Relaxed structures: Mo2S3Se

In Mo2S3Se, every Mo atom was replaced by Zr, W or Re. Each began in the structure of Mo2S3Se, and the atoms and the lattice relaxed within its symmetry.

Mo2S3Se (R3m), relaxed in PBE+D3(BJ) (VASP):
{"group": "R3m", "cell": {"a": 3.184, "c": 36.46}, "sites": [["Mo", "3a", 0, 0, 0.5028], ["Mo", "3a", 0, 0, 0.9986], ["S", "3a", 0, 0, 0.2117], ["S", "3a", 0, 0, 0.6227], ["S", "3a", 0, 0, 0.7078], ["Se", "3a", 0, 0, 0.1223]]}

W2S3Se (R3m), relaxed in PBE+D3(BJ) (VASP):
{"group": "R3m", "cell": {"a": 3.188, "c": 36.763}, "sites": [["S", "3a", 0, 0, 0.2922], ["S", "3a", 0, 0, 0.3772], ["S", "3a", 0, 0, 0.7884], ["Se", "3a", 0, 0, 0.8776], ["W", "3a", 0, 0, 0.0014], ["W", "3a", 0, 0, 0.4972]]}

Zr2S3Se (R3m), held on the lattice of Mo2S3Se, relaxed in PBE+D3(BJ) (VASP):
{"group": "R3m", "cell": {"a": 3.184, "c": 36.46}, "sites": [["S", "3a", 0, 0, 0.216], ["S", "3a", 0, 0, 0.6192], ["S", "3a", 0, 0, 0.7111], ["Se", "3a", 0, 0, 0.1171], ["Zr", "3a", 0, 0, 0.5042], ["Zr", "3a", 0, 0, 0.9983]]}
